Relaxed structures: CoNi2Cu3

The amount of Ga in CoNi2Cu3 was varied, by putting it in place of one Ni atom (next to 6 Cu and 6 Ni) in cells of 24 and 12 atoms. In each cell the atoms and the lattice relaxed.

Ga substituting for Ni (next to 6 Cu and 6 Ni) in CoNi2Cu3 (P3m1), 12.5% Ga, spin-polarized, relaxed in PBEsol (VASP):
{"group": "P3m1", "cell": {"a": 4.97, "c": 12.286}, "sites": [["Co", "1c", "2/3", "1/3", 0.9943], ["Co", "3d", 0.1669, 0.3338, 0.9959], ["Cu", "1b", "1/3", "2/3", 0.1656], ["Cu", "1b", "1/3", "2/3", 0.671], ["Cu", "1c", "2/3", "1/3", 0.4992], ["Cu", "3d", 0.1681, 0.3362, 0.5014], ["Cu", "3d", 0.3333, 0.1666, 0.6698], ["Cu", "3d", 0.3362, 0.1681, 0.1633], ["Ga", "1a", 0, 0, 0.3322], ["Ni", "1a", 0, 0, 0.8376], ["Ni", "3d", 0.5, 0.0001, 0.837], ["Ni", "3d", 0.5001, 0.0001, 0.3326]]}

Ga substituting for Ni (next to 6 Cu and 6 Ni) in CoNi2Cu3 (P3m1), 25% Ga, spin-polarized, relaxed in PBEsol (VASP):
12
Lattice="2.5153 0 0 -1.2576 2.1783 0 0 0 24.5751" pbc="T T T"
Cu 0 1.452 1.89
Ga 1.258 0.726 4.086
Cu 0 0 6.277
Cu 0 1.452 8.345
Ni 1.258 0.726 10.381
Co 0 0 12.309
Cu 0 1.452 14.362
Ni 1.258 0.726 16.374
Cu 0 0 18.384
Cu 0 1.452 20.442
Ni 1.258 0.726 22.48
Co 0 0 24.407
